Crystal record: Hg5CdS3Se3 (P3m1)

This crystal was built from Hg5ZnS3Se3 (P3m1; itself made from HgS by substitution) by replacing Zn by Cd.

Method
The geometry is from r2SCAN (VASP, 450 eV cutoff) under symmetry constraints. Single-point runs followed with the hybrid HSE06 (VASP). Values from PBEsol (VASP) and the machine-learned potential PET-OMat-S follow a separate relaxation.

Computing times, on virtual CPUs of a shared Intel Xeon server
Method | k-points | One run
r2SCAN (VASP) | 8×8×2 | 5.6 min on 4 CPUs
PBEsol (VASP) | 8×8×2 | 3.8 min on 1 CPU
HSE06 (VASP) | 4×4×1 | 1.8 min on 12 CPUs
PET-OMat-S | n/a | under 1 s on 1 CPU
One run is the wall time to compute the 12-atom cell from scratch, at fixed geometry with those k-points, plus any analysis of its bands, orbitals and charges, which differs between methods. Semilocal runs correct the energies, forces and stresses of HSE06 (VASP) for a coarse k-mesh, and a single run's time leaves them out.

Spin-orbit coupling is left out of the properties listed below, though the crystal holds Hg. The formation energy's elemental references include the S8 molecule. The HSE06 k-mesh is coarse, which can put its gap about 0.1 eV off.

Structure
The crystal is trigonal (P3m1). Its primitive cell in POSCAR format:
Hg5CdS3Se3
1.0
4.2826 0 0
-2.1413 3.7089 0
0 0 20.9997
S Cd Se Hg
3 1 3 5
Direct
0.6667 0.3333 0.2906
0.6667 0.3333 0.9563
0.3333 0.6667 0.7957
0.3333 0.6667 0.674
0.3333 0.6667 0.1217
0.6667 0.3333 0.6299
0.3333 0.6667 0.4562
0.6667 0.3333 0.1681
0.3333 0.6667 0.9936
0.6667 0.3333 0.5026
0.3333 0.6667 0.3281
0.6667 0.3333 0.8333

Cd has 1 S at 2.56 and 3 Se at 2.64 Å.

Stability
At 0 K, PET-OMat-S finds no imaginary vibration in a supercell of 48 atoms.

Properties
Method | Band gap (eV) | Formation energy (eV/atom) | Volume per atom (Å³) | Bulk modulus (GPa)
r2SCAN | 0.00 | −0.297 | 27.80 | n/a
HSE06 | 0.20 | n/a | n/a | n/a
PBEsol | 0.00 | −0.241 | 27.12 | n/a
PET-OMat-S | n/a | −0.227 | 28.76 | 45

It has no band gap in r2SCAN.